Relaxed structures: Ta7NbN8

In Ta7NbN8, one N atom in 24 (site 4 of 4) was replaced by C, O or P. All runs used one cell of 48 atoms, in which the atoms and the lattice relaxed.

Ta7NbN8 (C2), relaxed in r2SCAN:
{"group": "C2", "cell": {"a": 6.473, "b": 5.088, "c": 10.536, "beta": 96.19}, "sites": [["N", "4c", 0.0622, 0.7694, 0.3113], ["N", "4c", 0.0627, 0.2705, 0.8124], ["N", "4c", 0.1862, 0.273, 0.4365], ["N", "4c", 0.1876, 0.7705, 0.9375], ["Nb", "2b", 0, 0.9382, 0.5], ["Ta", "2a", 0, 0.4372, 0], ["Ta", "4c", 0.1249, 0.937, 0.125], ["Ta", "4c", 0.1258, 0.4384, 0.6248], ["Ta", "4c", 0.2498, 0.4368, 0.2499]]}

Ta7NbN8 (C2), relaxed in PBEsol:
{"group": "C2", "cell": {"a": 6.442, "b": 5.066, "c": 10.486, "beta": 96.17}, "sites": [["N", "4c", 0.0621, 0.7696, 0.3116], ["N", "4c", 0.0627, 0.2707, 0.8124], ["N", "4c", 0.1863, 0.2726, 0.4367], ["N", "4c", 0.1876, 0.7706, 0.9375], ["Nb", "2b", 0, 0.938, 0.5], ["Ta", "2a", 0, 0.4373, 0], ["Ta", "4c", 0.1249, 0.9371, 0.125], ["Ta", "4c", 0.1258, 0.4383, 0.6247], ["Ta", "4c", 0.2498, 0.4368, 0.25]]}

Ta7NbN8 (C2), relaxed in r2SCAN+D3(BJ):
{"group": "C2", "cell": {"a": 6.454, "b": 5.071, "c": 10.503, "beta": 96.21}, "sites": [["N", "4c", 0.0622, 0.7695, 0.3113], ["N", "4c", 0.0627, 0.2706, 0.8124], ["N", "4c", 0.1862, 0.2729, 0.4365], ["N", "4c", 0.1876, 0.7706, 0.9375], ["Nb", "2b", 0, 0.9382, 0.5], ["Ta", "2a", 0, 0.4372, 0], ["Ta", "4c", 0.1249, 0.937, 0.125], ["Ta", "4c", 0.1258, 0.4384, 0.6248], ["Ta", "4c", 0.2498, 0.4368, 0.2499]]}

Ta7NbN8 (C2), relaxed in HSE06:
{"group": "C2", "cell": {"a": 6.449, "b": 5.077, "c": 10.491, "beta": 96.24}, "sites": [["N", "4c", 0.0621, 0.7697, 0.3117], ["N", "4c", 0.0627, 0.2706, 0.8123], ["N", "4c", 0.1864, 0.2727, 0.4367], ["N", "4c", 0.1876, 0.7706, 0.9375], ["Nb", "2b", 0, 0.9382, 0.5], ["Ta", "2a", 0, 0.4372, 0], ["Ta", "4c", 0.1249, 0.937, 0.125], ["Ta", "4c", 0.1258, 0.4383, 0.6247], ["Ta", "4c", 0.2498, 0.4367, 0.2501]]}

Ta7NbN8 (C2), relaxed in revPBE0+SOC:
{"group": "C2", "cell": {"a": 6.465, "b": 5.087, "c": 10.517, "beta": 96.24}, "sites": [["N", "4c", 0.062, 0.7696, 0.3117], ["N", "4c", 0.0627, 0.2706, 0.8123], ["N", "4c", 0.1864, 0.2727, 0.4367], ["N", "4c", 0.1876, 0.7706, 0.9375], ["Nb", "2b", 0, 0.9382, 0.5], ["Ta", "2a", 0, 0.4372, 0], ["Ta", "4c", 0.1249, 0.937, 0.125], ["Ta", "4c", 0.1258, 0.4384, 0.6247], ["Ta", "4c", 0.2498, 0.4368, 0.2501]]}

C substituting for N (site 4 of 4) in Ta7NbN8 (C2), 1 in 24, relaxed in r2SCAN:
48
Lattice="6.475 -0.0004 0.0076 3.237 7.645 0.0026 -1.1397 -0.0016 10.4809" pbc="T T T"
Ta 3.236 4.778 0.002
Ta 6.474 7.324 0.007
N 1.947 1.38 0.645
N 5.192 3.93 0.657
N 8.427 6.475 0.654
Ta 3.9 2.227 1.317
Ta 7.139 4.777 1.315
Ta 3.903 7.325 1.313
N 5.857 1.375 1.967
N 2.613 3.938 1.96
N 5.852 6.467 1.967
Ta 1.337 2.227 2.62
Ta 4.569 4.775 2.624
Ta 7.802 7.326 2.63
C 3.283 1.376 3.272
N 6.523 3.931 3.269
N 3.285 6.47 3.265
Ta 5.228 2.233 3.939
Ta 1.996 4.782 3.934
Ta 5.237 7.332 3.936
N 0.707 1.387 4.581
N 3.949 3.948 4.587
N 7.186 6.477 4.588
Nb 2.671 2.232 5.243
Nb 5.907 4.782 5.249
Nb 2.668 7.33 5.244
N 4.631 1.391 5.922
N 1.386 3.941 5.911
N 4.626 6.486 5.921
Ta 6.578 2.231 6.558
Ta 3.341 4.783 6.554
Ta 6.578 7.329 6.556
N 2.048 1.367 7.227
N 5.288 3.919 7.226
N 2.051 6.467 7.222
Ta 4.004 2.224 7.868
Ta 7.24 4.772 7.869
Ta 4.003 7.32 7.867
N 5.955 1.374 8.522
N 2.718 3.925 8.518
N 5.955 6.471 8.522
Ta 1.43 2.225 9.173
Ta 4.668 4.773 9.178
Ta 7.905 7.321 9.18
N 3.385 1.372 9.825
N 6.62 3.925 9.833
N 3.382 6.473 9.829
Ta 5.334 2.224 10.487

C substituting for N (site 4 of 4) in Ta7NbN8 (C2), 1 in 24, relaxed in PBEsol:
48
Lattice="6.4437 -0.0001 0.0089 3.2218 7.6098 0.0041 -1.1321 -0.0005 10.4315" pbc="T T T"
Ta 6.443 7.291 0.009
N 1.938 1.374 0.644
N 5.167 3.913 0.656
N 8.386 6.446 0.654
Ta 3.882 2.218 1.311
Ta 7.105 4.756 1.311
Ta 3.884 7.292 1.309
N 5.828 1.37 1.96
N 2.602 3.919 1.953
N 5.825 6.44 1.961
Ta 1.33 2.217 2.609
Ta 4.548 4.753 2.614
Ta 7.767 7.292 2.62
C 3.268 1.371 3.26
N 6.491 3.915 3.259
N 3.269 6.442 3.254
Ta 5.205 2.224 3.923
Ta 1.987 4.759 3.917
Ta 5.213 7.297 3.921
N 0.707 1.379 4.561
N 3.931 3.927 4.568
N 7.153 6.447 4.57
Nb 2.658 2.222 5.22
Nb 5.88 4.76 5.227
Nb 2.657 7.296 5.22
N 4.609 1.383 5.893
N 1.38 3.922 5.881
N 4.605 6.455 5.893
Ta 6.548 2.221 6.528
Ta 3.326 4.761 6.524
Ta 6.548 7.295 6.526
N 2.04 1.362 7.191
N 5.265 3.903 7.191
N 2.044 6.439 7.187
Ta 3.986 2.215 7.832
Ta 7.207 4.751 7.834
Ta 3.986 7.287 7.831
N 5.928 1.37 8.483
N 2.706 3.908 8.479
N 5.928 6.443 8.483
Ta 1.425 2.216 9.13
Ta 4.648 4.753 9.136
Ta 7.869 7.289 9.139
N 3.371 1.367 9.78
N 6.591 3.908 9.789
N 3.368 6.444 9.784
Ta 5.31 2.216 10.439
Ta 2.089 4.756 10.435

C substituting for N (site 4 of 4) in Ta7NbN8 (C2), 1 in 24, relaxed in r2SCAN+D3(BJ):
48
Lattice="6.4559 -0.0004 0.0067 3.2274 7.6193 0.0022 -1.1377 -0.0016 10.4473" pbc="T T T"
Ta 6.455 7.3 0.006
N 1.941 1.376 0.643
N 5.177 3.917 0.654
N 8.402 6.454 0.651
Ta 3.888 2.219 1.312
Ta 7.118 4.761 1.31
Ta 3.891 7.301 1.308
N 5.839 1.371 1.96
N 2.605 3.924 1.954
N 5.835 6.446 1.96
Ta 1.333 2.219 2.612
Ta 4.555 4.758 2.615
Ta 7.779 7.301 2.621
C 3.273 1.371 3.261
N 6.503 3.918 3.258
N 3.274 6.448 3.255
Ta 5.212 2.226 3.926
Ta 1.989 4.765 3.921
Ta 5.221 7.307 3.923
N 0.704 1.382 4.566
N 3.937 3.934 4.572
N 7.164 6.455 4.572
Nb 2.662 2.225 5.226
Nb 5.889 4.766 5.232
Nb 2.66 7.305 5.226
N 4.617 1.386 5.902
N 1.381 3.928 5.891
N 4.612 6.464 5.901
Ta 6.558 2.223 6.536
Ta 3.33 4.766 6.532
Ta 6.558 7.304 6.534
N 2.041 1.362 7.203
N 5.271 3.906 7.202
N 2.044 6.446 7.198
Ta 3.991 2.216 7.842
Ta 7.218 4.756 7.843
Ta 3.99 7.296 7.841
N 5.936 1.37 8.494
N 2.708 3.912 8.49
N 5.936 6.45 8.493
Ta 1.425 2.218 9.143
Ta 4.653 4.757 9.148
Ta 7.881 7.296 9.15
N 3.374 1.367 9.793
N 6.599 3.911 9.8
N 3.371 6.451 9.797
Ta 2.089 4.76 10.449
Ta 5.317 2.217 10.452

C substituting for N (site 4 of 4) in Ta7NbN8 (C2), 1 in 24, relaxed in HSE06:
48
Lattice="6.4514 -0.0002 0.0091 3.2255 7.6193 0.004 -1.1332 -0.0007 10.4466" pbc="T T T"
Ta 6.45 7.3 0.009
N 1.94 1.376 0.644
N 5.173 3.918 0.657
N 8.396 6.454 0.655
Ta 3.885 2.22 1.314
Ta 7.113 4.761 1.313
Ta 3.889 7.301 1.311
N 5.836 1.371 1.962
N 2.605 3.924 1.956
N 5.831 6.446 1.964
Ta 1.332 2.219 2.613
Ta 4.553 4.758 2.618
Ta 7.775 7.3 2.625
C 3.271 1.373 3.265
N 6.498 3.919 3.264
N 3.272 6.449 3.26
Ta 5.21 2.226 3.93
Ta 1.989 4.765 3.924
Ta 5.219 7.307 3.927
N 0.706 1.381 4.569
N 3.936 3.933 4.575
N 7.162 6.455 4.577
Nb 2.662 2.225 5.227
Nb 5.887 4.766 5.234
Nb 2.66 7.305 5.228
N 4.615 1.386 5.902
N 1.382 3.927 5.89
N 4.61 6.464 5.901
Ta 6.556 2.224 6.537
Ta 3.331 4.767 6.532
Ta 6.556 7.305 6.535
N 2.043 1.364 7.2
N 5.272 3.908 7.201
N 2.047 6.448 7.196
Ta 3.991 2.217 7.842
Ta 7.216 4.757 7.845
Ta 3.991 7.297 7.841
N 5.936 1.371 8.495
N 2.71 3.913 8.49
N 5.935 6.451 8.495
Ta 1.427 2.219 9.143
Ta 4.654 4.759 9.149
Ta 7.879 7.298 9.152
N 3.375 1.368 9.794
N 6.598 3.913 9.802
N 3.372 6.452 9.797
Ta 2.091 4.762 10.45
Ta 5.317 2.219 10.454

O substituting for N (site 4 of 4) in Ta7NbN8 (C2), 1 in 24, relaxed in r2SCAN:
48
Lattice="6.4784 0.0001 -0.0011 3.2393 7.6367 -0.0005 -1.1545 0.0001 10.4661" pbc="T T T"
Ta 6.482 7.318 0
N 1.959 1.38 0.665
N 5.191 3.923 0.652
N 8.434 6.465 0.657
Ta 3.916 2.233 1.286
Ta 7.147 4.77 1.306
Ta 3.91 7.316 1.309
N 5.855 1.378 1.964
N 2.62 3.907 1.967
N 5.861 6.473 1.971
Ta 1.31 2.231 2.609
Ta 4.57 4.764 2.616
Ta 7.825 7.295 2.607
O 3.285 1.368 3.255
N 6.523 3.912 3.257
N 3.283 6.453 3.257
Ta 5.253 2.238 3.935
Ta 1.992 4.772 3.928
Ta 5.214 7.302 3.936
N 0.703 1.391 4.568
N 3.939 3.922 4.566
N 7.174 6.488 4.559
Nb 5.899 4.776 5.233
Nb 2.656 7.324 5.232
Nb 2.653 2.238 5.251
N 4.616 1.393 5.887
N 1.383 3.936 5.898
N 4.618 6.477 5.892
Ta 6.568 2.233 6.539
Ta 3.329 4.779 6.539
Ta 6.568 7.326 6.537
N 2.04 1.376 7.207
N 5.278 3.919 7.207
N 2.038 6.466 7.206
Ta 3.993 2.227 7.849
Ta 7.231 4.773 7.849
Ta 3.992 7.318 7.849
N 5.946 1.38 8.501
N 2.707 3.926 8.502
N 5.946 6.472 8.501
Ta 1.42 2.228 9.157
Ta 4.659 4.774 9.155
Ta 7.899 7.319 9.155
N 3.373 1.383 9.812
N 6.612 3.925 9.811
N 3.374 6.471 9.813
Ta 5.328 2.227 10.463
Ta 2.087 4.772 10.464

O substituting for N (site 4 of 4) in Ta7NbN8 (C2), 1 in 24, relaxed in PBEsol:
48
Lattice="6.445 0.0001 0.0004 3.2226 7.6061 0.0003 -1.146 0.0001 10.4166" pbc="T T T"
Ta 6.448 7.29 0.002
N 5.164 3.907 0.65
N 1.949 1.375 0.661
N 8.391 6.439 0.656
Ta 3.895 2.224 1.282
Ta 7.11 4.751 1.302
Ta 3.89 7.288 1.304
N 5.826 1.373 1.956
N 2.606 3.893 1.958
N 5.831 6.447 1.963
Ta 1.305 2.222 2.599
Ta 4.547 4.745 2.605
Ta 7.784 7.267 2.598
O 3.268 1.363 3.243
N 6.489 3.896 3.246
N 3.266 6.428 3.245
Ta 5.225 2.229 3.917
Ta 1.982 4.753 3.911
Ta 5.189 7.274 3.918
N 0.701 1.384 4.549
N 3.921 3.905 4.547
N 7.139 6.459 4.541
Nb 2.641 2.228 5.225
Nb 5.869 4.756 5.21
Nb 2.644 7.293 5.208
N 4.593 1.386 5.86
N 1.376 3.918 5.869
N 4.595 6.45 5.864
Ta 6.536 2.224 6.509
Ta 3.314 4.759 6.508
Ta 6.535 7.296 6.507
N 2.032 1.372 7.172
N 5.254 3.905 7.172
N 2.031 6.441 7.17
Ta 3.974 2.219 7.812
Ta 7.196 4.755 7.813
Ta 3.973 7.289 7.813
N 5.918 1.375 8.462
N 2.695 3.911 8.462
N 5.918 6.447 8.462
Ta 1.415 2.22 9.114
Ta 4.638 4.756 9.113
Ta 7.861 7.29 9.114
N 3.358 1.377 9.766
N 6.58 3.91 9.766
N 3.359 6.446 9.768
Ta 5.303 2.219 10.415
Ta 2.079 4.753 10.416

O substituting for N (site 4 of 4) in Ta7NbN8 (C2), 1 in 24, relaxed in r2SCAN+D3(BJ):
48
Lattice="6.4594 0.0002 -0.0024 3.2299 7.6115 -0.001 -1.1531 0.0003 10.4327" pbc="T T T"
Ta 3.232 4.756 -0.002
Ta 6.463 7.295 -0.001
N 5.176 3.91 0.649
N 1.953 1.376 0.662
N 8.409 6.444 0.653
Ta 3.904 2.226 1.282
Ta 7.126 4.754 1.301
Ta 3.899 7.292 1.304
N 5.838 1.374 1.956
N 2.612 3.895 1.96
N 5.844 6.452 1.964
Ta 1.306 2.223 2.601
Ta 4.556 4.749 2.607
Ta 7.801 7.272 2.598
O 3.275 1.364 3.244
N 6.503 3.899 3.246
N 3.273 6.432 3.247
Ta 5.236 2.231 3.921
Ta 1.985 4.756 3.916
Ta 5.198 7.279 3.922
N 7.152 6.466 4.543
N 0.7 1.387 4.554
N 3.927 3.909 4.55
Nb 2.644 2.231 5.233
Nb 5.88 4.761 5.215
Nb 2.647 7.299 5.215
N 4.601 1.388 5.867
N 1.377 3.923 5.879
N 4.603 6.456 5.872
Ta 6.548 2.226 6.517
Ta 3.318 4.763 6.517
Ta 6.547 7.301 6.514
N 2.032 1.372 7.183
N 5.262 3.907 7.182
N 2.031 6.444 7.182
Ta 3.979 2.22 7.823
Ta 7.209 4.758 7.822
Ta 3.978 7.294 7.823
N 5.927 1.376 8.473
N 2.697 3.913 8.474
N 5.927 6.451 8.473
Ta 1.414 2.221 9.127
Ta 4.644 4.759 9.125
Ta 7.874 7.295 9.124
N 3.361 1.378 9.779
N 6.591 3.912 9.779
N 3.362 6.45 9.781
Ta 5.31 2.22 10.429

O substituting for N (site 4 of 4) in Ta7NbN8 (C2), 1 in 24, relaxed in HSE06:
48
Lattice="6.4553 0.0001 0.0012 3.2278 7.6086 0.0007 -1.1466 0.0001 10.4342" pbc="T T T"
Ta 6.458 7.291 0.002
N 1.952 1.375 0.663
N 5.172 3.908 0.652
N 8.404 6.441 0.658
Ta 3.902 2.225 1.284
Ta 7.121 4.752 1.305
Ta 3.896 7.289 1.307
N 5.835 1.374 1.961
N 2.611 3.894 1.962
N 5.841 6.45 1.968
Ta 1.307 2.222 2.604
Ta 4.554 4.747 2.611
Ta 7.797 7.269 2.604
O 3.273 1.364 3.25
N 6.5 3.899 3.253
N 3.272 6.431 3.252
Ta 5.234 2.23 3.926
Ta 1.986 4.755 3.919
Ta 5.197 7.276 3.927
N 7.151 6.463 4.55
N 0.702 1.385 4.556
N 3.927 3.907 4.555
Nb 2.645 2.23 5.236
Nb 5.88 4.759 5.22
Nb 2.649 7.297 5.217
N 4.601 1.387 5.869
N 1.379 3.92 5.879
N 4.603 6.453 5.874
Ta 6.548 2.225 6.521
Ta 3.32 4.761 6.519
Ta 6.547 7.299 6.518
N 2.036 1.372 7.183
N 5.263 3.906 7.183
N 2.035 6.443 7.182
Ta 3.982 2.219 7.825
Ta 7.209 4.756 7.826
Ta 3.98 7.291 7.826
N 5.928 1.375 8.477
N 2.7 3.911 8.476
N 5.928 6.448 8.477
Ta 1.418 2.22 9.129
Ta 4.646 4.756 9.129
Ta 7.875 7.292 9.13
N 3.365 1.377 9.783
N 6.592 3.91 9.784
N 3.366 6.447 9.785
Ta 5.312 2.218 10.433
Ta 2.083 4.754 10.434

P substituting for N (site 4 of 4) in Ta7NbN8 (C2), 1 in 24, relaxed in r2SCAN:
48
Lattice="6.5141 0.0004 0.0088 3.2575 7.6809 0.0055 -1.1448 0.0014 10.5486" pbc="T T T"
N 1.955 1.398 0.626
N 5.228 3.961 0.647
N 8.487 6.502 0.643
Ta 3.94 2.278 1.228
Ta 7.181 4.799 1.306
Ta 3.941 7.359 1.312
N 5.908 1.371 1.949
N 2.624 3.96 1.947
N 5.889 6.471 1.982
Ta 1.267 2.277 2.578
Ta 4.594 4.781 2.634
Ta 7.901 7.267 2.621
P 3.305 1.384 3.305
N 6.563 3.962 3.292
N 3.306 6.472 3.287
Ta 5.342 2.288 4.026
Ta 2.012 4.789 3.968
Ta 5.219 7.271 3.994
N 0.699 1.386 4.641
N 3.98 3.973 4.645
N 7.23 6.481 4.62
Nb 5.946 4.807 5.306
Nb 2.672 7.367 5.292
Nb 2.673 2.284 5.375
N 4.666 1.414 5.986
N 1.391 3.976 5.967
N 4.648 6.515 5.981
Ta 6.613 2.246 6.624
Ta 3.362 4.82 6.614
Ta 6.618 7.369 6.608
N 2.059 1.373 7.293
N 5.321 3.95 7.289
N 2.06 6.507 7.276
Ta 4.034 2.242 7.933
Ta 7.284 4.805 7.928
Ta 4.028 7.359 7.927
N 5.993 1.385 8.579
N 2.736 3.955 8.575
N 5.993 6.513 8.58
Ta 1.436 2.243 9.221
Ta 4.7 4.806 9.234
Ta 7.957 7.361 9.236
N 3.41 1.379 9.872
N 6.662 3.956 9.885
N 3.41 6.513 9.891
Ta 5.375 2.239 10.535
Ta 2.111 4.813 10.536
Ta 5.37 7.362 10.551

P substituting for N (site 4 of 4) in Ta7NbN8 (C2), 1 in 24, relaxed in PBEsol:
48
Lattice="6.483 0.0002 0.0084 3.2417 7.6469 0.0048 -1.1399 0.0007 10.497" pbc="T T T"
N 1.946 1.392 0.626
N 5.204 3.945 0.643
N 8.447 6.473 0.638
Ta 3.922 2.269 1.221
Ta 7.147 4.778 1.299
Ta 3.922 7.327 1.307
N 5.871 1.365 1.943
N 2.611 3.941 1.939
N 5.861 6.445 1.973
Ta 1.258 2.267 2.567
Ta 4.572 4.758 2.622
Ta 7.864 7.233 2.607
P 3.288 1.378 3.291
N 6.531 3.949 3.278
N 3.289 6.441 3.273
Ta 2.002 4.765 3.949
Ta 5.319 2.277 4.006
Ta 5.192 7.236 3.976
N 0.704 1.376 4.617
N 3.961 3.951 4.623
N 7.196 6.453 4.597
Nb 5.917 4.784 5.279
Nb 2.659 7.333 5.263
Nb 2.659 2.274 5.351
N 1.383 3.957 5.936
N 4.642 1.405 5.952
N 4.624 6.483 5.951
Ta 6.582 2.236 6.59
Ta 3.345 4.797 6.58
Ta 6.585 7.336 6.573
N 5.296 3.932 7.25
N 2.05 6.48 7.236
N 2.049 1.367 7.256
Ta 4.014 2.232 7.892
Ta 7.249 4.784 7.888
Ta 4.008 7.327 7.887
N 5.964 1.379 8.536
N 2.722 3.938 8.532
N 5.964 6.485 8.536
Ta 1.429 2.233 9.175
Ta 4.677 4.785 9.188
Ta 7.918 7.328 9.189
N 3.393 1.372 9.821
N 6.63 3.938 9.836
N 3.393 6.485 9.843
Ta 5.348 2.23 10.483
Ta 2.101 4.791 10.484
Ta 5.344 7.33 10.501

P substituting for N (site 4 of 4) in Ta7NbN8 (C2), 1 in 24, relaxed in r2SCAN+D3(BJ):
48
Lattice="6.4949 0.0004 0.0073 3.2479 7.6546 0.0047 -1.1438 0.0014 10.5142" pbc="T T T"
N 1.949 1.393 0.624
N 5.213 3.948 0.644
N 8.461 6.48 0.639
Ta 3.928 2.27 1.224
Ta 7.16 4.783 1.3
Ta 3.929 7.334 1.307
N 5.888 1.367 1.943
N 2.616 3.947 1.941
N 5.871 6.449 1.974
Ta 1.263 2.269 2.57
Ta 4.58 4.764 2.625
Ta 7.877 7.242 2.611
P 3.294 1.379 3.294
N 6.543 3.95 3.28
N 3.296 6.45 3.276
Ta 5.325 2.28 4.011
Ta 2.006 4.772 3.955
Ta 5.202 7.247 3.98
N 0.698 1.381 4.625
N 3.967 3.959 4.629
N 7.208 6.459 4.604
Nb 5.927 4.79 5.287
Nb 2.663 7.341 5.273
Nb 2.663 2.276 5.357
N 1.386 3.962 5.947
N 4.651 1.408 5.964
N 4.633 6.492 5.96
Ta 6.592 2.238 6.601
Ta 3.351 4.803 6.591
Ta 6.597 7.344 6.584
N 2.051 1.368 7.269
N 5.304 3.936 7.263
N 2.053 6.485 7.25
Ta 4.02 2.235 7.905
Ta 7.261 4.789 7.9
Ta 4.014 7.334 7.9
N 5.973 1.38 8.55
N 2.726 3.941 8.546
N 5.973 6.491 8.55
Ta 1.43 2.235 9.19
Ta 4.684 4.79 9.203
Ta 7.931 7.336 9.204
N 3.398 1.375 9.838
N 6.641 3.942 9.852
N 3.397 6.491 9.858
Ta 5.356 2.232 10.499
Ta 2.103 4.797 10.501
Ta 5.352 7.337 10.516

P substituting for N (site 4 of 4) in Ta7NbN8 (C2), 1 in 24, relaxed in HSE06:
48
Lattice="6.4893 0.0005 0.008 3.2452 7.6625 0.0049 -1.1417 0.0012 10.5055" pbc="T T T"
N 1.948 1.395 0.625
N 5.208 3.952 0.644
N 8.455 6.486 0.64
Ta 3.925 2.273 1.224
Ta 7.154 4.789 1.3
Ta 3.926 7.342 1.307
N 5.883 1.368 1.943
N 2.614 3.949 1.941
N 5.867 6.456 1.975
Ta 1.262 2.272 2.569
Ta 4.577 4.769 2.624
Ta 7.871 7.25 2.611
P 3.291 1.379 3.294
N 6.537 3.954 3.281
N 3.292 6.456 3.277
Ta 5.321 2.283 4.01
Ta 2.004 4.777 3.954
Ta 5.197 7.254 3.979
N 0.698 1.381 4.623
N 3.965 3.96 4.627
N 7.202 6.465 4.602
Nb 5.923 4.795 5.284
Nb 2.662 7.349 5.269
Nb 2.662 2.279 5.353
N 1.385 3.964 5.94
N 4.646 1.409 5.957
N 4.628 6.497 5.954
Ta 6.588 2.241 6.595
Ta 3.349 4.808 6.584
Ta 6.592 7.352 6.578
N 2.053 6.492 7.241
N 2.051 1.371 7.26
N 5.301 3.941 7.254
Ta 4.017 2.237 7.898
Ta 7.256 4.794 7.893
Ta 4.011 7.342 7.892
N 5.969 1.381 8.542
N 2.724 3.945 8.538
N 5.969 6.497 8.543
Ta 1.43 2.238 9.182
Ta 4.681 4.795 9.195
Ta 7.926 7.344 9.196
N 3.396 1.376 9.83
N 6.636 3.946 9.844
N 3.396 6.497 9.85
Ta 5.353 2.235 10.49
Ta 2.102 4.802 10.493
Ta 5.349 7.345 10.508

P substituting for N (site 4 of 4) in Ta7NbN8 (C2), 1 in 24, relaxed in revPBE0+SOC:
48
Lattice="6.5052 0.0006 0.0051 3.2533 7.684 0.0038 -1.1492 0.0016 10.5248" pbc="T T T"
N 1.953 1.399 0.625
N 5.22 3.963 0.643
N 8.475 6.505 0.638
Ta 3.934 2.279 1.225
Ta 7.171 4.802 1.3
Ta 3.936 7.362 1.308
N 5.898 1.373 1.943
N 2.62 3.961 1.944
N 5.881 6.474 1.975
Ta 1.264 2.277 2.573
Ta 4.587 4.783 2.627
Ta 7.889 7.271 2.612
P 3.297 1.383 3.299
N 6.551 3.965 3.284
N 3.299 6.475 3.282
Ta 5.332 2.289 4.014
Ta 2.007 4.791 3.96
Ta 5.209 7.275 3.984
N 0.696 1.387 4.632
N 3.973 3.972 4.633
N 7.218 6.484 4.608
Nb 5.935 4.808 5.29
Nb 2.666 7.37 5.278
Nb 2.666 2.286 5.361
N 4.654 1.414 5.967
N 1.386 3.976 5.951
N 4.637 6.516 5.962
Ta 6.601 2.248 6.604
Ta 3.354 4.822 6.595
Ta 6.605 7.372 6.587
N 2.053 1.376 7.272
N 5.312 3.952 7.265
N 2.055 6.511 7.254
Ta 4.023 2.243 7.91
Ta 7.27 4.808 7.904
Ta 4.018 7.363 7.905
N 5.98 1.386 8.555
N 2.727 3.957 8.553
N 5.98 6.516 8.556
Ta 1.43 2.244 9.197
Ta 4.689 4.809 9.209
Ta 7.941 7.364 9.21
N 3.4 1.381 9.847
N 6.648 3.958 9.859
N 3.4 6.516 9.866
Ta 5.362 2.241 10.506
Ta 2.103 4.815 10.511
Ta 5.358 7.365 10.524
